Relaxed structures: MgVO3

Films of MgVO3 with (110) faces were cut to different thicknesses. Each has the bulk's composition, and bare surfaces. The in-plane lattice was held at the bulk's, and all atoms relaxed.

The (110) surface of MgVO3 (Cmcm), 4.7 Å film, spin-polarized, relaxed in HSE06:
10
Lattice="5.2169 0 0 0 5.6828 0 0 0 17.0032" pbc="T T F"
V 0.067 0.636 6.844
O 0.067 4.662 7.035
O 1.35 1.593 7.388
O 4.001 1.593 7.388
Mg 0.067 3.095 8.158
Mg 2.675 1.689 8.845
O 1.392 3.192 9.615
O 3.958 3.192 9.615
O 2.675 0.122 9.969
V 2.675 4.148 10.159

The (110) surface of MgVO3 (Cmcm), 4.7 Å film, spin-polarized, relaxed in PBEsol:
10
Lattice="5.218 0 0 0 5.7071 0 0 0 17.0032" pbc="T T F"
V 0.067 0.679 6.83
O 0.067 4.731 7.077
O 1.358 1.634 7.372
O 3.993 1.634 7.372
Mg 0.067 3.127 8.154
Mg 2.676 1.677 8.849
O 1.384 3.17 9.631
O 3.967 3.17 9.631
O 2.676 0.074 9.927
V 2.676 4.126 10.173

The (110) surface of MgVO3 (Cmcm), 4.7 Å film, spin-polarized, relaxed in r2SCAN:
10
Lattice="5.2262 0 0 0 5.6927 0 0 0 17.0032" pbc="T T F"
V 0.067 0.656 6.831
O 0.067 4.691 7.073
O 1.355 1.618 7.378
O 4.005 1.618 7.378
Mg 0.067 3.105 8.166
Mg 2.68 1.688 8.837
O 1.392 3.175 9.625
O 3.968 3.175 9.625
O 2.68 0.101 9.93
V 2.68 4.136 10.172

The (110) surface of MgVO3 (Cmcm), 9.3 Å film, spin-polarized, relaxed in HSE06:
20
Lattice="5.2169 0 0 0 5.6828 0 0 0 21.656" pbc="T T F"
V 0.067 0.641 6.842
O 0.067 4.672 7.083
O 1.352 1.608 7.362
O 3.999 1.608 7.362
Mg 0.067 3.08 8.151
Mg 2.675 1.703 8.838
O 1.373 3.045 9.705
O 3.978 3.045 9.705
O 2.675 0.012 9.818
V 2.675 4.222 10.519
V 0.067 2.954 11.137
O 0.067 1.481 11.838
O 1.369 4.131 11.951
O 3.981 4.131 11.951
Mg 0.067 5.473 12.818
Mg 2.675 4.096 13.505
O 1.39 5.568 14.295
O 3.96 5.568 14.295
O 2.675 2.504 14.573
V 2.675 0.852 14.814

The (110) surface of MgVO3 (Cmcm), 9.3 Å film, spin-polarized, relaxed in PBEsol:
20
Lattice="5.218 0 0 0 5.7071 0 0 0 21.656" pbc="T T F"
V 0.067 0.699 6.835
O 0.067 4.757 7.124
O 1.36 1.665 7.355
O 3.991 1.665 7.355
Mg 0.067 3.131 8.15
Mg 2.676 1.718 8.848
O 1.373 3.067 9.71
O 3.979 3.067 9.71
O 2.676 0.023 9.817
V 2.676 4.241 10.52
V 0.067 2.966 11.136
O 0.067 1.477 11.839
O 1.37 4.14 11.946
O 3.982 4.14 11.946
Mg 0.067 5.489 12.808
Mg 2.676 4.076 13.506
O 1.382 5.542 14.301
O 3.969 5.542 14.301
O 2.676 2.45 14.532
V 2.676 0.8 14.821

The (110) surface of MgVO3 (Cmcm), 9.3 Å film, spin-polarized, relaxed in r2SCAN:
20
Lattice="5.2262 0 0 0 5.6927 0 0 0 21.656" pbc="T T F"
V 0.067 0.666 6.831
O 0.067 4.706 7.116
O 1.357 1.636 7.357
O 4.003 1.636 7.357
Mg 0.067 3.097 8.155
Mg 2.68 1.716 8.836
O 1.376 3.053 9.703
O 3.984 3.053 9.703
O 2.68 0.03 9.813
V 2.68 4.236 10.518
V 0.067 2.953 11.138
O 0.067 1.466 11.843
O 1.371 4.136 11.953
O 3.989 4.136 11.953
Mg 0.067 5.472 12.82
Mg 2.68 4.092 13.501
O 1.39 5.553 14.299
O 3.97 5.553 14.299
O 2.68 2.483 14.54
V 2.68 0.83 14.825

The (110) surface of MgVO3 (Cmcm), 14.0 Å film, spin-polarized, relaxed in HSE06:
30
Lattice="5.2169 0 0 0 5.6828 0 0 0 26.3089" pbc="T T F"
V 0.067 0.628 6.837
O 0.067 4.66 7.087
O 1.351 1.597 7.353
O 3.999 1.597 7.353
Mg 0.067 3.064 8.15
Mg 2.675 1.687 8.83
O 1.371 3.021 9.705
O 3.979 3.021 9.705
O 2.675 5.671 9.792
V 2.675 4.206 10.507
V 0.067 2.945 11.139
O 0.067 1.485 11.872
O 1.37 4.133 11.936
O 3.981 4.133 11.936
Mg 0.067 5.455 12.799
Mg 2.675 4.113 13.51
O 2.675 2.4 14.437
O 1.372 5.435 14.373
O 3.978 5.435 14.373
V 2.675 0.941 15.17
V 0.067 5.363 15.802
O 0.067 3.897 16.517
O 1.371 0.865 16.604
O 3.98 0.865 16.604
Mg 0.067 2.199 17.479
Mg 2.675 0.822 18.159
O 1.391 2.289 18.956
O 3.96 2.289 18.956
O 2.675 4.908 19.222
V 2.675 3.257 19.472

The (110) surface of MgVO3 (Cmcm), 14.0 Å film, spin-polarized, relaxed in PBEsol:
30
Lattice="5.218 0 0 0 5.7071 0 0 0 26.3089" pbc="T T F"
V 0.067 0.702 6.835
O 0.067 4.761 7.132
O 1.36 1.67 7.352
O 3.991 1.67 7.352
Mg 0.067 3.132 8.153
Mg 2.676 1.719 8.844
O 1.372 3.06 9.715
O 3.98 3.06 9.715
O 2.676 0.017 9.796
V 2.676 4.242 10.513
V 0.067 2.975 11.143
O 0.067 1.499 11.88
O 1.37 4.161 11.936
O 3.982 4.161 11.936
Mg 0.067 5.49 12.795
Mg 2.676 4.119 13.514
O 2.676 2.403 14.429
O 1.372 5.448 14.373
O 3.979 5.448 14.373
V 2.676 0.927 15.166
V 0.067 5.367 15.796
O 0.067 3.885 16.513
O 1.371 0.842 16.594
O 3.981 0.842 16.594
Mg 0.067 2.183 17.465
Mg 2.676 0.77 18.156
O 1.382 2.232 18.957
O 3.969 2.232 18.957
O 2.676 4.848 19.177
V 2.676 3.199 19.474

The (110) surface of MgVO3 (Cmcm), 14.0 Å film, spin-polarized, relaxed in r2SCAN:
30
Lattice="5.2262 0 0 0 5.6927 0 0 0 26.3089" pbc="T T F"
V 0.067 0.659 6.826
O 0.067 4.7 7.12
O 1.357 1.631 7.349
O 4.003 1.631 7.349
Mg 0.067 3.087 8.154
Mg 2.68 1.707 8.828
O 1.374 3.035 9.704
O 3.986 3.035 9.704
O 2.68 0.013 9.788
V 2.68 4.226 10.506
V 0.067 2.951 11.142
O 0.067 1.478 11.879
O 1.372 4.145 11.939
O 3.988 4.145 11.939
Mg 0.067 5.462 12.801
Mg 2.68 4.123 13.508
O 2.68 2.414 14.43
O 1.375 5.44 14.37
O 3.985 5.44 14.37
V 2.68 0.941 15.167
V 0.067 5.359 15.803
O 0.067 3.879 16.521
O 1.373 0.857 16.605
O 3.987 0.857 16.605
Mg 0.067 2.186 17.481
Mg 2.68 0.805 18.155
O 1.39 2.261 18.96
O 3.97 2.261 18.96
O 2.68 4.884 19.189
V 2.68 3.233 19.483

The (110) surface of MgVO3 (Cmcm), 18.6 Å film, spin-polarized, relaxed in HSE06:
40
Lattice="5.2169 0 0 0 5.6828 0 0 0 30.9617" pbc="T T F"
V 0.067 0.621 6.83
O 0.067 4.655 7.083
O 1.351 1.591 7.345
O 3.999 1.591 7.345
Mg 0.067 3.056 8.144
Mg 2.675 1.678 8.822
O 1.371 3.01 9.7
O 3.979 3.01 9.7
O 2.675 5.661 9.783
V 2.675 4.196 10.5
V 0.067 2.935 11.134
O 0.067 1.478 11.873
O 1.37 4.125 11.928
O 3.981 4.125 11.928
Mg 0.067 5.444 12.796
Mg 2.675 4.097 13.502
O 2.675 2.378 14.413
O 1.371 5.412 14.373
O 3.98 5.412 14.373
V 2.675 0.925 15.158
V 0.067 5.353 15.803
O 0.067 3.9 16.549
O 1.371 0.866 16.589
O 3.979 0.866 16.589
Mg 0.067 2.18 17.46
Mg 2.675 0.834 18.166
O 1.372 2.152 19.033
O 3.978 2.152 19.033
O 2.675 4.8 19.089
V 2.675 3.342 19.827
V 0.067 2.081 20.462
O 0.067 0.616 21.178
O 1.371 3.267 21.262
O 3.98 3.267 21.262
Mg 0.067 4.6 22.14
Mg 2.675 3.221 22.818
O 1.391 4.686 23.617
O 3.96 4.686 23.617
O 2.675 1.623 23.879
V 2.675 5.656 24.132

The (110) surface of MgVO3 (Cmcm), 18.6 Å film, spin-polarized, relaxed in PBEsol:
40
Lattice="5.218 0 0 0 5.7071 0 0 0 30.9617" pbc="T T F"
V 0.067 0.703 6.835
O 0.067 4.762 7.133
O 1.36 1.671 7.351
O 3.991 1.671 7.351
Mg 0.067 3.132 8.153
Mg 2.676 1.719 8.843
O 1.372 3.059 9.715
O 3.98 3.059 9.715
O 2.676 0.016 9.792
V 2.676 4.242 10.512
V 0.067 2.975 11.144
O 0.067 1.501 11.884
O 1.37 4.163 11.935
O 3.982 4.163 11.935
Mg 0.067 5.49 12.797
Mg 2.676 4.119 13.511
O 2.676 2.397 14.41
O 1.371 5.442 14.377
O 3.98 5.442 14.377
V 2.676 0.928 15.159
V 0.067 5.376 15.803
O 1.371 0.862 16.585
O 3.98 0.862 16.585
O 0.067 3.907 16.552
Mg 0.067 2.185 17.45
Mg 2.676 0.814 18.165
O 1.373 2.141 19.027
O 3.979 2.141 19.027
O 2.676 4.803 19.078
V 2.676 3.329 19.818
V 0.067 2.062 20.45
O 0.067 0.581 21.169
O 1.371 3.246 21.247
O 3.981 3.246 21.247
Mg 0.067 4.585 22.118
Mg 2.676 3.172 22.808
O 1.382 4.634 23.611
O 3.969 4.634 23.611
O 2.676 1.543 23.829
V 2.676 5.601 24.127

The (110) surface of MgVO3 (Cmcm), 18.6 Å film, spin-polarized, relaxed in r2SCAN:
40
Lattice="5.2262 0 0 0 5.6927 0 0 0 30.9617" pbc="T T F"
V 0.067 0.658 6.82
O 0.067 4.7 7.117
O 1.357 1.631 7.342
O 4.003 1.631 7.342
Mg 0.067 3.086 8.149
Mg 2.68 1.704 8.821
O 1.374 3.03 9.699
O 3.986 3.03 9.699
O 2.68 0.009 9.779
V 2.68 4.223 10.5
V 0.067 2.948 11.137
O 0.067 1.476 11.88
O 1.372 4.144 11.932
O 3.988 4.144 11.932
Mg 0.067 5.457 12.799
Mg 2.68 4.114 13.5
O 2.68 2.397 14.405
O 1.373 5.423 14.371
O 3.987 5.423 14.371
V 2.68 0.931 15.156
V 0.067 5.357 15.806
O 1.374 0.866 16.591
O 3.986 0.866 16.591
O 0.067 3.891 16.557
Mg 0.067 2.174 17.461
Mg 2.68 0.832 18.163
O 1.375 2.145 19.03
O 3.985 2.145 19.03
O 2.68 4.812 19.082
V 2.68 3.341 19.824
V 0.067 2.066 20.462
O 0.067 0.587 21.183
O 1.373 3.258 21.262
O 3.987 3.258 21.262
Mg 0.067 4.584 22.141
Mg 2.68 3.203 22.812
O 1.39 4.658 23.619
O 3.97 4.658 23.619
O 2.68 1.588 23.845
V 2.68 5.63 24.142
